Relaxed structures: CuZr2

In CuZr2, every Cu atom was replaced by Ag or Au. Each began in the structure of CuZr2, and the atoms and the lattice relaxed within its symmetry.

CuZr2 (I4/mmm), relaxed in PBE (VASP):
{"group": "I4/mmm", "cell": {"a": 3.234, "c": 11.19}, "sites": [["Cu", "2a", 0, 0, 0], ["Zr", "4e", 0, 0, 0.3457]]}

AuZr2 (I4/mmm), held on the lattice of CuZr2, relaxed in PBE (VASP):
{"group": "I4/mmm", "cell": {"a": 3.234, "c": 11.189}, "sites": [["Au", "2a", 0, 0, 0], ["Zr", "4e", 0, 0, 0.3394]]}
